Relaxed structures: NaMoO2

In NaMoO2, one Mo atom in 8 (site 2 of 2) was replaced by V or Ta. All runs used one cell of 32 atoms, in which the atoms and the lattice relaxed.

NaMoO2 (P-1), relaxed in PBEsol:
{"group": "P-1", "cell": {"a": 5.753, "b": 5.815, "c": 6.615, "alpha": 64.22, "beta": 64.45, "gamma": 60.81}, "sites": [["Mo", "2i", 0.0066, 0.7797, 0.4978], ["Mo", "2i", 0.4628, 0.7956, 0.492], ["Na", "2i", 0.0086, 0.7284, 0.0187], ["Na", "2i", 0.4919, 0.743, 0.0086], ["O", "2i", 0.2349, 0.0195, 0.2461], ["O", "2i", 0.238, 0.4714, 0.3139], ["O", "2i", 0.2438, 0.0135, 0.7355], ["O", "2i", 0.275, 0.5049, 0.709]]}

NaMoO2 (P-1), relaxed in HSE06:
{"group": "P-1", "cell": {"a": 5.743, "b": 5.809, "c": 6.623, "alpha": 64.2, "beta": 64.54, "gamma": 60.85}, "sites": [["Mo", "2i", 0.0073, 0.7815, 0.4981], ["Mo", "2i", 0.4597, 0.7982, 0.4922], ["Na", "2i", 0.0083, 0.7277, 0.0204], ["Na", "2i", 0.4918, 0.742, 0.0094], ["O", "2i", 0.2343, 0.0205, 0.2455], ["O", "2i", 0.2377, 0.47, 0.3161], ["O", "2i", 0.2442, 0.0138, 0.7341], ["O", "2i", 0.2751, 0.5064, 0.7079]]}

V substituting for Mo (site 2 of 2) in NaMoO2 (P-1), 1 in 8, relaxed in PBEsol (doubtful: the cells may differ in a second way, such as a distortion that only some of them made, so their differences needn't come from the stated change):
32
Lattice="5.7566 -0.0332 -0.0046 2.888 1.6509 5.6945 -0.0486 -10.0706 0.1072" pbc="T T T"
Na 0.635 -6.303 0.126
Na 2.097 -3.712 0.141
Na 0.742 -1.229 0.056
Na 5.064 -8.768 0.21
O 4.964 -2.201 1.424
O 2.138 -7.231 1.504
O 3.543 -4.599 1.545
O 3.599 -9.634 1.613
O 6.454 -4.693 1.698
O 6.499 0.377 1.696
O 2.118 -2.074 1.803
O 5.023 -7.119 1.879
Mo 4.917 -0.631 2.818
Mo 3.406 -8 2.938
V 6.712 -8.012 2.938
Mo 2.273 -5.66 2.859
Mo 3.716 -2.965 2.886
Mo 6.226 -2.979 2.883
Mo 2.303 -0.253 2.915
Mo 4.893 -5.311 2.951
O 5.014 -8.896 3.998
O 2.11 -3.836 3.97
O 6.465 -6.337 4.075
O 6.473 -1.268 4.069
O 3.561 -1.328 4.227
O 3.613 -6.365 4.264
O 4.958 -3.742 4.345
O 2.129 -8.752 4.375
Na 7.862 -2.231 5.628
Na 6.426 0.376 5.643
Na 5.071 -7.248 5.667
Na 6.483 -4.698 5.717

Ta substituting for Mo (site 2 of 2) in NaMoO2 (P-1), 1 in 8, relaxed in PBEsol (doubtful: the cells may differ in a second way, such as a distortion that only some of them made, so their differences needn't come from the stated change):
32
Lattice="5.806 -0.0038 0.017 2.9393 1.6839 5.7334 -0.0999 -10.1152 0.0846" pbc="T T T"
Na 3.53 -6.319 0.121
Na 3.661 -1.274 0.078
Na 2.152 -8.784 0.177
Na 4.984 -3.725 0.152
O 2.086 -2.186 1.448
O 5.082 -7.235 1.47
O 0.683 -9.658 1.604
O 6.441 -4.592 1.576
O 3.564 -4.662 1.708
O 3.639 0.365 1.68
O 2.154 -7.108 1.848
O 5.028 -2.085 1.831
Mo 2.035 -0.625 2.843
Mo 3.802 -8.04 2.938
Mo 5.162 -5.658 2.872
Mo 6.634 -2.96 2.916
Mo 3.362 -2.949 2.908
Mo 5.186 -0.264 2.941
Ta 6.356 -7.977 2.96
Mo 2.007 -5.265 2.965
O 2.143 -8.913 4.033
O 5.023 -3.822 3.992
O 3.594 -6.281 4.108
O 3.602 -1.238 4.105
O 6.557 -6.353 4.302
O 6.474 -1.325 4.254
O 5.11 -8.786 4.426
O 7.888 -3.715 4.377
Na 8.001 -7.242 5.726
Na 3.642 -4.641 5.725
Na 5.018 -2.181 5.671
Na 3.627 0.423 5.691

Ta substituting for Mo (site 2 of 2) in NaMoO2 (P-1), 1 in 8, relaxed in r2SCAN (doubtful: the cells may differ in a second way, such as a distortion that only some of them made, so their differences needn't come from the stated change):
32
Lattice="5.8286 -0.006 0.0158 2.949 1.688 5.7267 -0.0966 -10.1607 0.0887" pbc="T T T"
Na 3.541 -6.35 0.125
Na 3.683 -1.28 0.081
Na 2.169 -8.819 0.183
Na 5.002 -3.743 0.156
O 2.095 -2.198 1.431
O 5.11 -7.274 1.455
O 0.697 -9.695 1.6
O 6.463 -4.614 1.566
O 3.573 -4.684 1.7
O 3.658 0.364 1.671
O 2.154 -7.146 1.849
O 5.05 -2.097 1.826
Mo 2.034 -0.639 2.841
Mo 3.829 -8.08 2.938
Mo 5.192 -5.695 2.869
Mo 3.364 -2.966 2.905
Mo 6.668 -2.976 2.914
Mo 5.212 -0.26 2.939
Ta 6.374 -8.016 2.96
Mo 2.008 -5.284 2.963
O 2.143 -8.953 4.032
O 5.045 -3.842 3.993
O 3.615 -6.31 4.109
O 3.61 -1.25 4.107
O 6.589 -6.394 4.307
O 6.493 -1.336 4.259
O 5.136 -8.825 4.44
O 7.918 -3.738 4.389
Na 8.039 -7.282 5.718
Na 3.665 -4.666 5.718
Na 5.035 -2.197 5.66
Na 3.633 0.424 5.682

Ta substituting for Mo (site 2 of 2) in NaMoO2 (P-1), 1 in 8, relaxed in HSE06 (doubtful: the cells may differ in a second way, such as a distortion that only some of them made, so their differences needn't come from the stated change):
32
Lattice="5.8003 -0.0039 0.0154 2.9348 1.6805 5.7379 -0.0998 -10.123 0.0929" pbc="T T T"
Na 3.527 -6.324 0.137
Na 3.659 -1.273 0.086
Na 2.161 -8.789 0.19
Na 4.969 -3.725 0.163
O 2.076 -2.195 1.447
O 5.095 -7.251 1.473
O 0.691 -9.662 1.619
O 6.427 -4.592 1.588
O 3.546 -4.662 1.723
O 3.645 0.364 1.69
O 5.021 -2.088 1.848
O 2.144 -7.11 1.87
Mo 2.015 -0.645 2.844
Mo 3.813 -8.05 2.945
Mo 5.17 -5.676 2.879
Mo 3.337 -2.957 2.914
Mo 6.634 -2.964 2.922
Mo 5.192 -0.256 2.943
Ta 6.346 -7.984 2.968
Mo 1.992 -5.254 2.974
O 2.132 -8.927 4.028
O 5.019 -3.829 3.989
O 3.602 -6.285 4.105
O 3.585 -1.251 4.096
O 6.558 -6.368 4.307
O 6.458 -1.332 4.252
O 5.113 -8.791 4.439
O 7.872 -3.717 4.388
Na 8.005 -7.252 5.726
Na 3.644 -4.649 5.727
Na 5.001 -2.19 5.671
Na 3.618 0.417 5.684
